Relaxed structures from a DFT study of Ru on Ge's site in GeO2 (P3121)

They can include metastable forms and reference structures, such as a clean host or a free molecule. Learned potentials proposed many of the starting structures, and made any amorphous part.

A periodic cell (Ge23O48Ru, charge +1, atomic moments summing to 0.9 μB), relaxed in r2SCAN:
72
Lattice="-4.9875 -8.6387 0 -9.9751 0 0 0 0 -11.3487" pbc="T T T"
Ge -13.508 -6.342 -11.325
O -6.83 -0.423 -10.986
O -9.226 -4.7 -10.894
O -4.197 -4.792 -10.814
O -1.697 -0.343 -10.839
O -8.795 -7.322 -9.966
O -11.282 -2.98 -9.957
O -6.247 -2.978 -9.982
O -13.605 -7.367 -9.834
Ge -7.733 -8.632 -9.455
Ge -5.244 -4.351 -9.463
Ge -10.268 -4.342 -9.526
Ru -7.639 -0.239 -9.331
O -11.322 -5.651 -8.992
O -6.292 -5.671 -8.965
O -3.793 -1.333 -8.996
O -8.974 -1.358 -8.861
O -11.516 -8.279 -8.054
O -9.266 -4.044 -8.082
O -6.746 -8.272 -8.034
O -4.271 -3.952 -8.048
Ge -3.628 -2.383 -7.585
Ge -6.097 -6.711 -7.546
Ge -11.034 -6.6 -7.542
Ge -8.705 -2.524 -7.446
O -4.42 -6.96 -7.06
O -9.374 -6.887 -7.079
O -1.962 -2.614 -7.064
O -6.98 -2.548 -7.134
O -4.471 -1.675 -6.202
O -11.91 -6.027 -6.142
O -6.897 -5.978 -6.148
O -9.48 -1.746 -6.091
Ge -8.569 -6.204 -5.654
Ge -3.619 -6.248 -5.654
Ge -6.13 -1.932 -5.689
Ge -1.204 -1.923 -5.628
O -4.23 -4.667 -5.191
O -9.251 -4.637 -5.215
O -6.797 -0.375 -5.216
O -1.768 -0.325 -5.177
O -8.79 -7.251 -4.254
O -6.326 -3.019 -4.315
O -13.77 -7.287 -4.239
O -11.351 -2.998 -4.241
Ge -12.741 -8.637 -3.775
Ge -7.748 -8.582 -3.762
Ge -10.257 -4.303 -3.789
Ge -5.247 -4.313 -3.789
O -11.271 -5.657 -3.308
O -6.246 -5.663 -3.271
O -8.806 -1.314 -3.268
O -3.792 -1.301 -3.322
O -11.678 -8.294 -2.405
O -6.73 -8.265 -2.359
O -9.229 -3.962 -2.398
O -4.235 -3.93 -2.391
Ge -11.044 -6.723 -1.922
Ge -6.061 -6.713 -1.862
Ge -8.597 -2.401 -1.895
Ge -3.556 -2.373 -1.944
O -6.904 -2.664 -1.467
O -9.372 -6.968 -1.431
O -1.89 -2.601 -1.43
O -4.406 -7.037 -1.342
O -11.854 -6.059 -0.491
O -6.892 -6.008 -0.47
O -4.378 -1.695 -0.521
O -9.374 -1.748 -0.445
Ge -6.044 -1.997 -0.091
Ge -8.571 -6.268 -0.02
Ge -11.075 -1.914 -0.01

A periodic cell (Ge23O48Ru, charge +1, atomic moments summing to 2.8 μB), relaxed in r2SCAN:
72
Lattice="-4.9875 -8.6387 0 -9.9751 0 0 0 0 -11.3487" pbc="T T T"
Ge -11.058 -1.977 -11.306
O -6.725 -0.314 -10.961
O -4.233 -4.591 -10.873
O -9.208 -4.703 -10.843
O -1.67 -0.392 -10.821
O -13.696 -7.251 -10.117
O -8.775 -7.336 -9.969
O -11.26 -3.039 -9.904
O -6.252 -2.896 -9.936
Ge -10.245 -4.403 -9.45
Ge -5.252 -4.276 -9.455
Ru -7.859 -0.119 -9.505
Ge -2.735 -0.012 -9.462
O -11.286 -5.763 -9.015
O -6.283 -5.627 -9.008
O -3.781 -1.341 -8.978
O -8.79 -1.502 -8.754
O -6.716 -8.258 -8.067
O -4.237 -3.952 -8.051
O -11.802 -8.371 -8.023
O -9.254 -4.132 -8
Ge -11.109 -6.755 -7.568
Ge -6.126 -6.674 -7.585
Ge -3.603 -2.384 -7.563
Ge -8.625 -2.631 -7.349
O -9.452 -7.03 -7.063
O -4.444 -6.906 -7.114
O -1.934 -2.618 -7.057
O -6.921 -2.762 -6.975
O -11.931 -6.052 -6.187
O -6.97 -5.99 -6.198
O -4.442 -1.673 -6.18
O -9.432 -1.798 -6.037
Ge -8.633 -6.258 -5.688
Ge -3.635 -6.248 -5.685
Ge -6.088 -1.95 -5.631
Ge -1.168 -1.935 -5.621
O -9.243 -4.667 -5.22
O -4.238 -4.673 -5.185
O -6.777 -0.388 -5.202
O -1.75 -0.337 -5.188
O -13.799 -7.316 -4.293
O -8.797 -7.284 -4.261
O -11.331 -2.996 -4.224
O -6.243 -2.951 -4.191
Ge -12.748 -8.632 -3.783
Ge -7.749 -8.613 -3.784
Ge -10.227 -4.297 -3.791
Ge -5.219 -4.314 -3.758
O -11.237 -5.666 -3.357
O -6.294 -5.629 -3.307
O -3.764 -1.344 -3.318
O -8.807 -1.298 -3.231
O -11.718 -8.257 -2.393
O -6.742 -8.268 -2.374
O -4.191 -3.963 -2.357
O -9.213 -3.947 -2.384
Ge -11.046 -6.694 -1.942
Ge -6.112 -6.696 -1.915
Ge -8.582 -2.388 -1.865
Ge -3.542 -2.384 -1.914
O -4.414 -6.89 -1.47
O -9.391 -6.954 -1.413
O -6.894 -2.627 -1.409
O -1.881 -2.633 -1.386
O -11.869 -5.917 -0.572
O -6.897 -6.015 -0.487
O -4.368 -1.649 -0.521
O -9.357 -1.744 -0.396
Ge -3.58 -6.092 -0.149
Ge -6.026 -1.935 -0.051
Ge -8.572 -6.263 -0.009

A periodic cell (Ge23O48Ru, charge +3, atomic moments summing to 0.9 μB), relaxed in r2SCAN:
72
Lattice="-4.9875 -8.6387 0 -9.9751 0 0 0 0 -11.3487" pbc="T T T"
Ge -8.637 -6.237 -11.306
Ge -6.064 -2.028 -11.343
Ge -11.054 -1.911 -11.29
O -9.26 -4.653 -10.859
O -4.231 -4.388 -10.914
O -1.735 -0.339 -10.862
O -6.727 -0.386 -10.835
O -13.814 -7.433 -10.055
O -8.813 -7.303 -9.91
O -6.295 -2.925 -9.853
O -11.196 -2.904 -9.832
Ge -5.257 -4.315 -9.465
Ru -7.842 -0.03 -9.467
Ge -2.772 -0.004 -9.463
Ge -10.241 -4.319 -9.438
O -6.207 -5.736 -9.085
O -11.297 -5.687 -9.035
O -3.807 -1.359 -9.021
O -8.866 -1.208 -8.845
O -11.719 -8.273 -8.105
O -6.746 -8.297 -8.052
O -4.255 -3.997 -8.057
O -9.163 -4.221 -8.031
Ge -6.084 -6.728 -7.624
Ge -11.083 -6.63 -7.574
Ge -3.637 -2.409 -7.613
O -4.413 -6.95 -7.106
O -1.982 -2.671 -7.072
O -9.465 -7.044 -7.043
O -6.964 -2.909 -6.758
Ge -8.663 -3.269 -6.676
O -6.942 -5.963 -6.265
O -11.925 -5.983 -6.19
O -4.455 -1.671 -6.228
O -9.492 -1.837 -6.126
Ge -8.563 -6.329 -5.717
Ge -3.618 -6.259 -5.686
Ge -1.234 -1.907 -5.685
Ge -6.039 -1.963 -5.554
O -9.123 -4.59 -5.317
O -6.746 -0.395 -5.191
O -1.78 -0.308 -5.219
O -4.215 -4.688 -5.136
O -13.766 -7.3 -4.275
O -11.331 -2.982 -4.273
O -8.751 -7.236 -4.23
O -6.104 -2.902 -4.048
Ge -7.752 -8.629 -3.788
Ge -10.219 -4.247 -3.818
Ge -7.744 0 -3.783
Ge -5.227 -4.38 -3.742
O -11.107 -5.719 -3.509
O -6.344 -5.637 -3.28
O -8.745 -1.363 -3.29
O -3.747 -1.396 -3.35
O -6.772 -8.316 -2.355
O -11.749 -8.229 -2.37
O -9.197 -3.958 -2.427
O -4.111 -4.041 -2.258
Ge -11.037 -6.664 -2.008
Ge -6.223 -6.722 -1.877
Ge -8.581 -2.396 -1.871
Ge -3.55 -2.303 -1.864
O -4.505 -6.793 -1.435
O -6.92 -2.698 -1.359
O -9.449 -6.965 -1.35
O -1.932 -2.67 -1.307
Ge -3.678 -5.36 -0.887
O -11.955 -5.724 -0.792
O -6.978 -5.975 -0.485
O -9.378 -1.694 -0.454
O -4.461 -1.584 -0.544

A periodic cell (Ge23O48Ru), relaxed in r2SCAN:
72
Lattice="-4.9875 -8.6387 0 -9.9751 0 0 0 0 -11.3487" pbc="T T T"
Ge -3.656 -6.285 -11.33
Ge -11.059 -1.938 -11.342
O -6.677 -0.365 -11.044
O -9.246 -4.702 -10.858
O -4.274 -4.7 -10.852
O -1.742 -0.376 -10.874
O -13.942 -7.46 -10.039
O -8.781 -7.322 -9.951
O -11.301 -3.008 -9.955
O -6.286 -2.941 -9.968
Ge -7.717 -8.637 -9.459
Ge -10.26 -4.338 -9.459
Ge -5.274 -4.297 -9.454
Ru -7.581 -0.016 -9.459
O -6.316 -5.625 -8.956
O -3.787 -1.318 -8.968
O -11.282 -5.684 -8.946
O -8.971 -1.179 -8.865
O -9.253 -3.945 -8.062
O -4.261 -3.934 -8.055
O -6.732 -8.258 -8.043
O -11.658 -8.276 -7.885
Ge -6.074 -6.698 -7.571
Ge -8.648 -2.358 -7.578
Ge -3.616 -2.373 -7.562
Ge -11.044 -6.655 -7.483
O -9.358 -6.882 -7.058
O -4.386 -6.899 -7.108
O -6.952 -2.582 -7.127
O -1.948 -2.626 -7.066
O -4.456 -1.674 -6.175
O -11.892 -5.96 -6.103
O -6.863 -6.011 -6.14
O -9.419 -1.752 -6.105
Ge -3.607 -6.231 -5.669
Ge -1.127 -1.952 -5.652
Ge -6.136 -1.916 -5.706
Ge -8.536 -6.22 -5.641
O -9.217 -4.675 -5.156
O -4.247 -4.664 -5.196
O -6.756 -0.355 -5.18
O -1.741 -0.37 -5.186
O -13.803 -7.309 -4.287
O -8.77 -7.296 -4.262
O -11.313 -3.017 -4.258
O -6.316 -2.982 -4.307
Ge -7.735 -8.635 -3.786
Ge -10.254 -4.336 -3.766
Ge -5.265 -4.299 -3.8
Ge -7.775 0 -3.784
O -11.303 -5.656 -3.262
O -6.319 -5.621 -3.305
O -8.81 -1.333 -3.278
O -3.773 -1.344 -3.313
O -11.744 -8.282 -2.388
O -6.731 -8.264 -2.384
O -9.236 -3.974 -2.37
O -4.227 -3.96 -2.41
Ge -11.126 -6.721 -1.862
Ge -6.111 -6.686 -1.911
Ge -8.59 -2.41 -1.895
Ge -3.539 -2.416 -1.931
O -4.43 -6.893 -1.453
O -6.901 -2.687 -1.462
O -9.445 -6.964 -1.394
O -1.869 -2.63 -1.424
O -6.937 -6.016 -0.499
O -9.37 -1.742 -0.456
O -4.363 -1.748 -0.518
O -11.939 -6.051 -0.442
Ge -6.047 -1.982 -0.091
Ge -8.607 -6.265 -0.006

A periodic cell (Ge23O48Ru, charge +4), relaxed in r2SCAN:
72
Lattice="-4.9875 -8.6387 0 -9.9751 0 0 0 0 -11.3487" pbc="T T T"
Ge -8.624 -6.214 -11.28
Ge -1.075 -1.843 -11.306
O -4.318 -4.347 -10.961
O -1.743 -0.282 -10.861
O -9.193 -4.601 -10.834
O -6.742 -0.454 -10.793
O -13.676 -7.318 -10.025
O -8.808 -7.258 -9.861
O -6.311 -2.942 -9.818
O -11.144 -2.811 -9.82
Ru -12.748 -8.583 -9.476
Ge -10.234 -4.258 -9.469
Ge -7.761 -8.618 -9.445
Ge -5.252 -4.337 -9.44
O -6.168 -5.779 -9.074
O -11.295 -5.652 -9.095
O -3.817 -1.338 -9.025
O -8.752 -1.174 -8.963
O -11.747 -8.114 -8.139
O -4.222 -3.998 -8.066
O -6.726 -8.314 -8.035
O -9.345 -4.293 -7.914
Ge -6.059 -6.751 -7.591
Ge -10.959 -6.402 -7.554
Ge -3.638 -2.395 -7.615
O -4.372 -6.957 -7.109
O -1.987 -2.656 -7.075
O -9.443 -7.049 -6.988
O -6.979 -2.929 -6.78
Ge -8.671 -3.307 -6.633
O -6.913 -5.957 -6.248
O -11.895 -5.907 -6.186
O -9.485 -1.836 -6.167
O -4.479 -1.668 -6.243
Ge -8.515 -6.337 -5.656
Ge -13.562 -6.241 -5.69
Ge -1.223 -1.895 -5.696
Ge -6.053 -1.98 -5.561
O -9.089 -4.599 -5.268
O -4.216 -4.678 -5.156
O -6.758 -0.409 -5.206
O -1.758 -0.292 -5.219
O -13.718 -7.27 -4.271
O -11.308 -2.967 -4.279
O -8.718 -7.237 -4.177
O -6.119 -2.921 -4.057
Ge -12.711 -8.631 -3.78
Ge -7.71 -8.637 -3.77
Ge -5.225 -4.391 -3.756
Ge -10.217 -4.235 -3.787
O -11.103 -5.708 -3.485
O -3.728 -1.398 -3.364
O -6.313 -5.664 -3.27
O -8.737 -1.349 -3.289
O -11.741 -8.224 -2.353
O -9.211 -3.937 -2.388
O -6.742 -8.337 -2.326
O -4.099 -4.035 -2.272
Ge -11.037 -6.656 -1.987
Ge -6.208 -6.734 -1.851
Ge -8.585 -2.37 -1.864
Ge -3.53 -2.299 -1.884
O -4.496 -6.8 -1.379
O -6.92 -2.698 -1.362
O -9.467 -6.962 -1.291
O -1.925 -2.663 -1.288
Ge -3.681 -5.331 -0.903
O -11.964 -5.717 -0.763
O -4.455 -1.576 -0.558
O -6.972 -5.966 -0.475
O -9.365 -1.637 -0.45
Ge -5.998 -2.16 0

A periodic cell (Ge23O48Ru), relaxed in r2SCAN:
72
Lattice="-4.9875 -8.6387 0 -9.9751 0 0 0 0 -11.3487" pbc="T T T"
O -6.58 -0.338 -11.001
O -9.26 -4.685 -10.862
O -1.761 -0.361 -10.895
O -4.287 -4.651 -10.848
O -14.029 -7.453 -10.123
O -11.293 -2.978 -9.955
O -6.318 -2.947 -9.96
O -8.783 -7.304 -9.939
Ge -7.719 -8.627 -9.467
Ru -12.564 -8.483 -9.532
Ge -10.24 -4.295 -9.445
Ge -5.283 -4.274 -9.434
O -3.784 -1.307 -8.964
O -11.26 -5.644 -8.925
O -6.317 -5.611 -8.949
O -8.871 -1.142 -8.917
O -6.717 -8.257 -8.06
O -9.204 -3.88 -8.081
O -4.248 -3.919 -8.052
O -11.721 -8.235 -7.884
Ge -6.071 -6.696 -7.575
Ge -3.59 -2.361 -7.56
Ge -8.576 -2.291 -7.613
Ge -11.028 -6.644 -7.48
O -9.339 -6.872 -7.066
O -4.373 -6.872 -7.138
O -6.9 -2.576 -7.116
O -1.917 -2.621 -7.084
O -4.413 -1.663 -6.161
O -11.878 -5.96 -6.094
O -6.847 -6.03 -6.128
O -9.379 -1.721 -6.133
Ge -3.597 -6.231 -5.683
Ge -11.056 -1.95 -5.676
Ge -6.095 -1.906 -5.694
Ge -8.524 -6.229 -5.636
O -4.237 -4.67 -5.189
O -1.722 -0.38 -5.194
O -6.713 -0.344 -5.165
O -9.205 -4.685 -5.149
O -13.811 -7.327 -4.319
O -8.772 -7.321 -4.273
O -11.285 -3.011 -4.28
O -6.292 -2.97 -4.299
Ge -10.25 -4.339 -3.767
Ge -5.263 -4.305 -3.8
Ge -7.773 -0.002 -3.796
Ge -2.747 -0.024 -3.805
O -11.311 -5.647 -3.256
O -6.353 -5.605 -3.325
O -3.78 -1.358 -3.315
O -8.803 -1.342 -3.302
O -11.784 -8.269 -2.371
O -6.744 -8.269 -2.397
O -9.236 -3.973 -2.367
O -4.231 -3.972 -2.401
Ge -11.148 -6.713 -1.854
Ge -6.154 -6.679 -1.936
Ge -8.594 -2.403 -1.906
Ge -3.553 -2.421 -1.924
O -4.461 -6.843 -1.501
O -6.907 -2.664 -1.458
O -9.469 -6.953 -1.382
O -1.879 -2.626 -1.426
O -6.957 -6.013 -0.51
O -4.375 -1.755 -0.511
O -9.379 -1.715 -0.48
O -11.975 -6.056 -0.432
Ge -6.058 -1.985 -0.072
Ge -8.624 -6.25 0.001
Ge -3.713 -6.228 -0.028
Ge -11.063 -1.921 -0.005

A periodic cell (Ge23O48Ru, charge -1, atomic moments summing to 0.9 μB), relaxed in r2SCAN:
72
Lattice="-4.9875 -8.6387 0 -9.9751 0 0 0 0 -11.3487" pbc="T T T"
Ge -13.468 -6.167 -11.334
Ge -6.247 -2.014 -11.271
Ge -1.198 -1.885 -11.339
O -4.237 -4.589 -10.953
O -9.209 -4.646 -10.919
O -1.942 -0.349 -10.897
O -7.08 -0.528 -10.765
O -8.904 -7.291 -9.967
O -6.292 -3.085 -9.872
O -11.264 -2.957 -9.95
O -13.35 -6.935 -9.798
Ge -5.153 -4.372 -9.461
Ge -10.131 -4.222 -9.458
Ge -7.874 -8.622 -9.445
O -9.773 -0.496 -9.198
Ru -8.092 -0.215 -9.192
O -6.169 -5.74 -9.007
O -11.182 -5.53 -8.955
O -3.874 -1.353 -8.942
O -9.028 -3.815 -8.171
O -4.144 -3.997 -8.058
O -6.973 -8.227 -7.982
O -11.855 -8.241 -7.886
Ge -8.247 -2.233 -7.784
Ge -6.109 -6.751 -7.567
Ge -11.164 -6.633 -7.595
Ge -3.559 -2.41 -7.547
O -1.855 -2.587 -7.16
O -9.5 -6.95 -7.079
O -4.468 -7.062 -7.01
O -6.776 -2.825 -6.929
O -9.252 -1.688 -6.314
O -6.926 -6.024 -6.187
O -11.98 -5.91 -6.2
O -4.322 -1.756 -6.091
Ge -10.9 -1.921 -5.804
Ge -8.594 -6.31 -5.71
Ge -3.631 -6.288 -5.655
Ge -6.01 -1.989 -5.606
O -9.156 -4.723 -5.209
O -4.304 -4.741 -5.156
O -1.612 -0.397 -5.198
O -6.629 -0.402 -5.13
O -11.2 -2.982 -4.401
O -8.713 -7.391 -4.32
O -13.717 -7.346 -4.246
O -6.231 -2.963 -4.141
Ge -10.232 -4.343 -3.876
Ge -7.696 -0.053 -3.772
Ge -2.664 -0.07 -3.819
Ge -5.259 -4.361 -3.721
O -11.227 -5.737 -3.457
O -8.752 -1.383 -3.312
O -3.781 -1.327 -3.285
O -6.273 -5.706 -3.228
O -6.667 -8.33 -2.39
O -9.329 -3.982 -2.398
O -11.727 -8.284 -2.34
O -4.23 -3.967 -2.346
Ge -11.069 -6.688 -1.974
Ge -8.676 -2.431 -1.89
Ge -6.063 -6.773 -1.828
Ge -3.713 -2.357 -1.85
O -9.407 -6.944 -1.447
O -2.044 -2.593 -1.362
O -4.405 -6.988 -1.288
O -7.039 -2.743 -1.327
O -11.876 -5.828 -0.677
O -6.935 -6.078 -0.459
O -9.515 -1.675 -0.535
O -4.619 -1.635 -0.507
Ge -8.631 -6.243 -0.023

A periodic cell (Ge23O48Ru, charge -1, atomic moments summing to 2.9 μB), relaxed in r2SCAN:
72
Lattice="-4.9875 -8.6387 0 -9.9751 0 0 0 0 -11.3487" pbc="T T T"
Ge -13.59 -6.302 -11.249
Ge -10.94 -2.004 -11.247
O -6.433 -0.227 -11.044
O -4.264 -4.677 -10.887
O -9.217 -4.732 -10.776
O -1.586 -0.417 -10.818
O -8.725 -7.379 -10.02
O -6.216 -2.864 -10.033
O -13.812 -7.333 -9.899
O -11.297 -3.127 -9.939
Ru -7.809 -0.537 -9.713
Ge -5.27 -4.271 -9.505
Ge -2.676 -0.026 -9.481
Ge -10.289 -4.477 -9.387
O -11.348 -5.813 -9.002
O -6.374 -5.543 -8.972
O -3.695 -1.384 -9.03
O -9.199 -1.414 -8.741
O -11.642 -8.608 -8.089
O -4.296 -3.927 -8.064
O -6.779 -8.213 -8.034
O -9.334 -4.112 -7.941
Ge -11.206 -6.989 -7.664
Ge -6.183 -6.621 -7.579
Ge -3.635 -2.375 -7.576
Ge -8.768 -2.509 -7.441
O -9.498 -6.992 -7.125
O -4.536 -6.894 -7.056
O -7.058 -2.735 -7.047
O -1.995 -2.628 -6.982
O -11.943 -6.177 -6.241
O -7.053 -5.967 -6.188
O -4.52 -1.638 -6.241
O -9.463 -1.851 -5.953
Ge -3.629 -6.252 -5.7
Ge -8.744 -6.222 -5.747
Ge -6.188 -1.916 -5.749
Ge -1.197 -1.931 -5.569
O -9.328 -4.659 -5.173
O -4.185 -4.646 -5.222
O -6.866 -0.382 -5.225
O -1.754 -0.31 -5.182
O -13.82 -7.281 -4.269
O -8.855 -7.261 -4.305
O -6.222 -2.918 -4.286
O -11.352 -2.967 -4.145
Ge -12.77 -8.605 -3.778
Ge -7.754 -8.523 -3.795
Ge -5.155 -4.23 -3.803
Ge -10.237 -4.271 -3.71
O -6.213 -5.533 -3.278
O -3.691 -1.299 -3.302
O -11.278 -5.595 -3.233
O -8.812 -1.255 -3.151
O -11.667 -8.244 -2.452
O -4.058 -3.918 -2.453
O -6.751 -8.149 -2.398
O -9.138 -3.916 -2.364
Ge -3.358 -2.386 -1.952
Ge -6.038 -6.618 -1.897
Ge -11.114 -6.687 -1.849
Ge -8.474 -2.374 -1.829
O -6.766 -2.589 -1.467
O -9.413 -6.898 -1.427
O -4.389 -6.915 -1.405
O -1.683 -2.569 -1.423
O -11.942 -5.961 -0.488
O -6.909 -5.954 -0.506
O -4.169 -1.759 -0.515
O -9.213 -1.789 -0.303
Ge -5.875 -1.841 -0.112
Ge -8.571 -6.257 -0.017

A periodic cell (Ge23O48Ru, charge -2, atomic moments summing to 1.9 μB), relaxed in r2SCAN:
72
Lattice="-4.9875 -8.6387 0 -9.9751 0 0 0 0 -11.3487" pbc="T T T"
Ge -8.53 -6.251 -11.334
Ge -11.094 -1.943 -11.32
Ge -6.135 -1.867 -11.262
Ge -13.28 -6.366 -11.087
O -6.785 -0.32 -10.854
O -4.115 -4.778 -10.76
O -9.139 -4.675 -10.826
O -1.857 -0.423 -10.839
O -8.842 -7.345 -9.981
O -11.248 -3.024 -9.943
O -6.232 -3.031 -9.943
Ru -13.283 -8.342 -9.7
Ge -5.214 -4.374 -9.454
Ge -10.166 -4.321 -9.426
Ge -2.874 -0.067 -9.434
O -4.944 -7.696 -9.21
O -8.713 -1.601 -9.099
O -11.277 -5.623 -9.024
O -3.894 -1.429 -8.971
O -6.381 -5.55 -8.87
O -12.07 -8.18 -8.162
O -9.234 -4.045 -7.959
O -4.229 -4.015 -8.002
O -7.071 -8.319 -7.916
Ge -5.994 -6.893 -7.748
Ge -11.249 -6.721 -7.632
Ge -8.533 -2.437 -7.606
Ge -3.636 -2.431 -7.533
O -9.603 -7.051 -7.068
O -1.944 -2.602 -7.073
O -6.881 -2.678 -7.015
O -4.494 -7.078 -6.816
O -6.912 -6.157 -6.319
O -11.986 -5.908 -6.227
O -9.368 -1.74 -6.187
O -4.422 -1.72 -6.114
Ge -8.562 -6.335 -5.82
Ge -11.037 -1.945 -5.689
Ge -3.631 -6.195 -5.598
Ge -6.106 -1.933 -5.632
O -9.082 -4.733 -5.235
O -6.729 -0.345 -5.178
O -4.246 -4.616 -5.113
O -1.63 -0.392 -5.106
O -8.706 -7.321 -4.338
O -11.198 -3.052 -4.32
O -6.297 -2.947 -4.19
O -13.64 -7.179 -4.121
Ge -10.11 -4.358 -3.861
Ge -12.653 -8.577 -3.731
Ge -7.645 -8.583 -3.741
Ge -5.25 -4.281 -3.7
O -11.117 -5.718 -3.402
O -8.727 -1.264 -3.264
O -6.193 -5.665 -3.183
O -3.733 -1.257 -3.243
O -11.585 -8.26 -2.365
O -9.182 -3.911 -2.415
O -6.636 -8.232 -2.333
O -4.243 -3.88 -2.318
Ge -11 -6.654 -1.904
Ge -8.571 -2.349 -1.875
Ge -5.918 -6.711 -1.761
Ge -3.613 -2.315 -1.834
O -9.311 -6.893 -1.435
O -1.932 -2.593 -1.393
O -6.925 -2.612 -1.337
O -4.29 -6.974 -1.217
O -11.819 -5.779 -0.64
O -9.446 -1.627 -0.51
O -6.843 -6.027 -0.409
O -4.45 -1.64 -0.445

A periodic cell (Ge23O48Ru, charge -2, atomic moments summing to 3.7 μB), relaxed in r2SCAN:
72
Lattice="-4.9875 -8.6387 0 -9.9751 0 0 0 0 -11.3487" pbc="T T T"
Ge -8.537 -6.274 -11.315
Ge -11.091 -1.97 -11.315
Ge -6.114 -1.858 -11.255
Ge -13.423 -6.473 -11.243
O -4.174 -4.887 -10.777
O -9.203 -4.72 -10.824
O -1.784 -0.428 -10.8
O -6.656 -0.298 -10.749
O -8.79 -7.356 -9.952
O -11.295 -3.077 -9.962
O -6.242 -3.069 -9.982
Ru -13.172 -8.315 -9.637
Ge -5.248 -4.423 -9.47
Ge -10.24 -4.389 -9.424
Ge -2.803 -0.059 -9.398
O -8.764 -1.579 -9.218
O -4.823 -7.57 -9.119
O -11.3 -5.706 -8.954
O -3.858 -1.407 -8.976
O -6.415 -5.564 -8.823
O -11.971 -8.22 -7.951
O -9.275 -4.014 -7.996
O -4.245 -4.019 -8.042
O -6.978 -8.324 -7.888
Ge -5.916 -6.88 -7.697
Ge -8.591 -2.399 -7.701
Ge -3.667 -2.439 -7.554
Ge -11.186 -6.745 -7.499
O -9.488 -6.979 -7.069
O -6.945 -2.627 -7.083
O -1.986 -2.642 -7.068
O -4.408 -7.015 -6.763
O -9.416 -1.679 -6.291
O -6.817 -6.168 -6.243
O -4.473 -1.716 -6.155
O -11.897 -5.849 -6.127
Ge -8.48 -6.313 -5.783
Ge -11.052 -1.956 -5.721
Ge -6.165 -1.901 -5.69
Ge -3.561 -6.138 -5.538
O -9.022 -4.717 -5.212
O -6.727 -0.315 -5.164
O -4.209 -4.563 -5.084
O -1.658 -0.415 -5.117
O -8.725 -7.333 -4.336
O -11.155 -3.05 -4.337
O -6.348 -2.936 -4.256
O -13.614 -7.141 -4.078
Ge -10.084 -4.362 -3.861
Ge -7.692 -8.627 -3.766
Ge -12.66 -8.568 -3.719
Ge -5.293 -4.245 -3.729
O -11.109 -5.699 -3.371
O -8.736 -1.266 -3.291
O -3.758 -1.313 -3.268
O -6.282 -5.617 -3.243
O -6.707 -8.232 -2.354
O -9.155 -3.922 -2.415
O -11.594 -8.27 -2.346
O -4.32 -3.885 -2.307
Ge -11.002 -6.664 -1.892
Ge -8.569 -2.347 -1.897
Ge -6.017 -6.685 -1.845
Ge -3.626 -2.342 -1.835
O -4.359 -6.951 -1.397
O -9.321 -6.914 -1.415
O -1.946 -2.606 -1.393
O -6.916 -2.55 -1.349
O -11.879 -5.852 -0.623
O -9.463 -1.654 -0.545
O -6.86 -6.022 -0.432
O -4.431 -1.646 -0.441
